Relaxed structures: InGa3O6

In InGa3O6, a fraction x of the Ga atoms was replaced by Sc. Every composition used one cell of 10 atoms with 3 of these sites, and the atoms and the lattice relaxed.

InGa3O6 (R3), relaxed in r2SCAN:
{"group": "R3", "cell": {"a": 5.118, "c": 13.686}, "sites": [["Ga", "3a", 0, 0, 0.352], ["Ga", "3a", 0, 0, 0.6462], ["Ga", "3a", 0, 0, 0.8571], ["In", "3a", 0, 0, 0.137], ["O", "9b", 0.024, 0.3507, 0.9203], ["O", "9b", 0.0599, 0.6991, 0.4156]]}

InSc2GaO6 (R3), relaxed in PBEsol:
{"group": "R3", "cell": {"a": 5.281, "c": 14.137}, "sites": [["Ga", "3a", 0, 0, 0.6467], ["In", "3a", 0, 0, 0.1404], ["O", "9b", 0.0142, 0.3621, 0.9193], ["O", "9b", 0.0499, 0.6768, 0.4146], ["Sc", "3a", 0, 0, 0.3537], ["Sc", "3a", 0, 0, 0.8577]]}

InSc3O6 (R3), relaxed in PBEsol:
{"group": "R3", "cell": {"a": 5.355, "c": 14.285}, "sites": [["In", "3a", 0, 0, 0.1411], ["O", "9b", 0.031, 0.3609, 0.9187], ["O", "9b", 0.0466, 0.6801, 0.4162], ["Sc", "3a", 0, 0, 0.3539], ["Sc", "3a", 0, 0, 0.644], ["Sc", "3a", 0, 0, 0.8562]]}

InSc3O6 (R3), relaxed in r2SCAN:
{"group": "R3", "cell": {"a": 5.371, "c": 14.354}, "sites": [["In", "3a", 0, 0, 0.1418], ["O", "9b", 0.0309, 0.3614, 0.9184], ["O", "9b", 0.0446, 0.6786, 0.4162], ["Sc", "3a", 0, 0, 0.3541], ["Sc", "3a", 0, 0, 0.6443], ["Sc", "3a", 0, 0, 0.856]]}
